Relaxed structures: Pt3Sn

Films of Pt3Sn were cut with (0001) or (10-10) faces. Each has the bulk's composition, and bare surfaces. The in-plane lattice was held at the bulk's, and all atoms relaxed.

The (10-10) surface of Pt3Sn (P63/mmc), 9.8 Å film, relaxed in r2SCAN:
16
Lattice="5.7119 0 0 0 4.6294 0 0 0 21.2042" pbc="T T F"
Sn 0 3.472 6.519
Pt 2.856 3.472 6.645
Pt 1.468 1.157 7.279
Pt 4.244 1.157 7.279
Pt 1.426 3.472 8.954
Pt 4.286 3.472 8.954
Sn 0 1.157 9.707
Pt 2.856 1.157 9.852
Pt 0 3.472 11.352
Sn 2.856 3.472 11.497
Pt 1.43 1.157 12.25
Pt 4.282 1.157 12.25
Pt 1.388 3.472 13.925
Pt 4.324 3.472 13.925
Pt 0 1.157 14.56
Sn 2.856 1.157 14.685

The (10-10) surface of Pt3Sn (P63/mmc), 9.8 Å film, relaxed in PBEsol:
16
Lattice="5.684 0 0 0 4.6087 0 0 0 21.2042" pbc="T T F"
Sn 0 3.457 6.521
Pt 2.842 3.457 6.668
Pt 1.466 1.152 7.304
Pt 4.218 1.152 7.304
Pt 1.42 3.457 8.967
Pt 4.264 3.457 8.967
Sn 0 1.152 9.718
Pt 2.842 1.152 9.837
Pt 0 3.457 11.367
Sn 2.842 3.457 11.486
Pt 1.422 1.152 12.237
Pt 4.262 1.152 12.237
Pt 1.376 3.457 13.9
Pt 4.308 3.457 13.9
Pt 0 1.152 14.536
Sn 2.842 1.152 14.684
